LuGaCO (R-3m)

LuGaCO was derived from ScAlCO (R-3m) by replacing Al by Ga, then replacing Sc by Lu.

How was it computed?
Our DFT code relaxed the cell in HSE06, with our DFT code's soft PAW datasets, plane waves to 420 eV, Gaussian smearing of 0.02 eV, and energies, forces and stresses corrected to twice the k-points along each axis by r2SCAN's change. A copy was also relaxed with r2SCAN (our DFT code) and the machine-learned potential SevenNet-l3i5+D3(BJ).

Computing times, on virtual CPUs of a shared Intel Xeon server
Method | k-points | One run
HSE06 (our DFT code) | 5×5×5 | 1.8 min on 2 CPUs
r2SCAN (our DFT code) | 8×8×8 | 2.4 min on 1 CPU
r2SCAN (our DFT code, second run) | 8×8×8 | 6 min on 2 CPUs
r2SCAN-L (VASP) | 8×8×8 | not given
DD-RSH-CAM (our DFT code) | 5×5×5 | 3.3 min on 2 CPUs
SevenNet-l3i5+D3(BJ) | n/a | 1.3 s on 1 CPU
One run is the wall time to compute the 8-atom cell from scratch, at fixed geometry with those k-points, plus any analysis of its bands, orbitals and charges, which differs between methods. One run of DD-RSH-CAM (our DFT code) leaves out the run for its permittivity. Semilocal runs correct the energies, forces and stresses of HSE06 (our DFT code) for a coarse k-mesh, and a single run's time leaves them out.

The formation energy's elemental references include diamond-cubic C. The HSE06 k-mesh is coarse, which can put its gap about 0.05 eV off.

What does the calculation predict?
Property | HSE06 | r2SCAN | SevenNet-l3i5+D3(BJ)
Band gap (eV) | 1.59 | 1.11 | n/a
Formation energy (eV/atom) | −1.461 | −1.576 | −1.487
Volume per atom (Å³) | 13.10 | 13.02 | 12.85
Bulk modulus (GPa) | n/a | n/a | 155
Harmonic-mean electron mass (m_e) | n/a | 0.506 | n/a
Harmonic-mean hole mass (m_e) | n/a | 0.29 | n/a

In HSE06 the gap is indirect.

What is known of its stability?
At 0 K, HSE06 finds no imaginary vibration at the zone centre.

Where are the atoms?
{"space_group": "R-3m (No. 166, hexagonal axes)", "abc_angstrom": [3.41, 3.41, 31.212], "angles": [90, 90, 120], "sites": [["C", "6c", 0, 0, 0.118], ["O", "6c", 0, 0, 0.2998], ["Ga", "6c", 0, 0, 0.2378], ["Lu", "3a", 0, 0, 0], ["Lu", "3b", 0, 0, 0.5]]}

Ga has 3 C at 2.09 and 1 O at 1.93 Å.